Relaxed structures: LiPd2Ge

In LiPd2Ge, every Pd atom was replaced by Ag or Pt. Each began in the structure of LiPd2Ge, and the atoms and the lattice relaxed within its symmetry.

LiPd2Ge (Fm-3m), relaxed in rev-vdW-DF2 (CP2K):
{"group": "Fm-3m", "cell": {"a": 6.091}, "sites": [["Ge", "4a", 0, 0, 0], ["Li", "4b", 0, 0, 0.5], ["Pd", "8c", 0.25, 0.25, 0.25]]}

LiPt2Ge (Fm-3m), unstable to distortion according to a learned potential, relaxed in PBEsol (GPAW):
{"group": "Fm-3m", "cell": {"a": 6.024}, "sites": [["Ge", "4a", 0, 0, 0], ["Li", "4b", 0, 0, 0.5], ["Pt", "8c", 0.25, 0.25, 0.25]]}

LiPt2Ge (Fm-3m), unstable to distortion according to a learned potential, relaxed in LDA (VASP):
{"group": "Fm-3m", "cell": {"a": 5.977}, "sites": [["Ge", "4a", 0, 0, 0], ["Li", "4b", 0, 0, 0.5], ["Pt", "8c", 0.25, 0.25, 0.25]]}

LiPt2Ge (Fm-3m), unstable to distortion according to a learned potential, relaxed in r2SCAN (GPAW):
{"group": "Fm-3m", "cell": {"a": 6.05}, "sites": [["Ge", "4a", 0, 0, 0], ["Li", "4b", 0, 0, 0.5], ["Pt", "8c", 0.25, 0.25, 0.25]]}

LiPt2Ge (Fm-3m), unstable to distortion according to a learned potential, relaxed in rev-vdW-DF2 (CP2K):
{"group": "Fm-3m", "cell": {"a": 6.093}, "sites": [["Ge", "4a", 0, 0, 0], ["Li", "4b", 0, 0, 0.5], ["Pt", "8c", 0.25, 0.25, 0.25]]}

LiAg2Ge (Fm-3m), held on the lattice of LiPd2Ge, relaxed in PBEsol (GPAW):
{"group": "Fm-3m", "cell": {"a": 5.997}, "sites": [["Ag", "8c", 0.25, 0.25, 0.25], ["Ge", "4a", 0, 0, 0], ["Li", "4b", 0, 0, 0.5]]}
